Monoclinic PdNi6 from first principles

The starting structure is that of Ni (Fm-3m), with 1/7 of the Ni replaced by Pd in one ordered arrangement.

We optimised the atoms and lattice with plane-wave r2SCAN in VASP, keeping the symmetry. We then ran SOGGA (VASP) on the result. For comparison we relaxed it with PBEsol (Quantum ESPRESSO) and the machine-learned potential PET-OMat-S.

Computing times, on virtual CPUs of a shared Intel Xeon server
Method | k-points | One run
r2SCAN (VASP) | 14×14×5 | not given
PBEsol (Quantum ESPRESSO) | 14×14×5 | 6.5 min on 16 CPUs
SOGGA (VASP) | 14×14×5 | not given
PET-OMat-S | n/a | under 1 s on 1 CPU
PBEsol+DMFT (w2dynamics) | 14×14×4 | not given
One run is the wall time to compute the 7-atom cell from scratch, at fixed geometry with those k-points, plus any analysis of its bands, orbitals and charges, which differs between methods. DMFT's k-points and times are for primitive cells, which can have fewer atoms, and one run covers its bands and all the iterations of its loop.

r2SCAN tends to overstate a metal's moments. SOGGA is a GGA for solids, which keeps the gradient expansion to second order. The density of states is a broadened average over interpolated bands, and can be 20% or more from the value at the Fermi level itself. Bulk PdNi6 was computed with parallel spins. At its relaxed geometry under PBEsol, one antiparallel start ends about 55 meV per magnetic atom higher, and no other order was tried.

The crystal is monoclinic (C2/m). Its primitive cell in POSCAR format:
PdNi6
1.0
4.1487 -1.2726 0.0248
4.1487 1.2726 0.0248
-0.7099 0 7.4617
Ni Pd
6 1
Direct
0.5723 0.5723 0.2976
0.1429 0.1429 0.5698
0.7171 0.7171 0.8449
0.2829 0.2829 0.1551
0.8571 0.8571 0.4302
0.4277 0.4277 0.7024
0 0 0

At 0 K, PET-OMat-S finds no imaginary vibration in a supercell of 28 atoms. In r2SCAN it is unstable against its elements.

Property | Method and value
Formation energy (eV/atom) | r2SCAN gives 0.033, PBEsol gives 0.035, PET-OMat-S gives 0.027
Spin moment per atom (μB) | r2SCAN gives 0.68, PBEsol gives 0.61, SOGGA gives 0.59
Volume per atom (Å³) | r2SCAN gives 11.26, PBEsol gives 11.07, PET-OMat-S gives 11.49
Bulk modulus (GPa) | PET-OMat-S gives 197
Density of states at E_F (states/eV per atom) | r2SCAN gives 1.28, PBEsol gives 1.65, SOGGA gives 1.70

It has no band gap in r2SCAN, and the states at the Fermi level are mainly Ni d. Dynamical mean-field theory (PBEsol+DMFT in w2dynamics; U = 8.5 eV and J = 0.93 eV on Ni d; U = 5.1 eV and J = 0.7 eV on Pd d) describes the paramagnet at 600 K. Such results depend on U and J. The paramagnet is a Fermi liquid. It has a mass enhancement of 2.5 and no large unscreened d moment.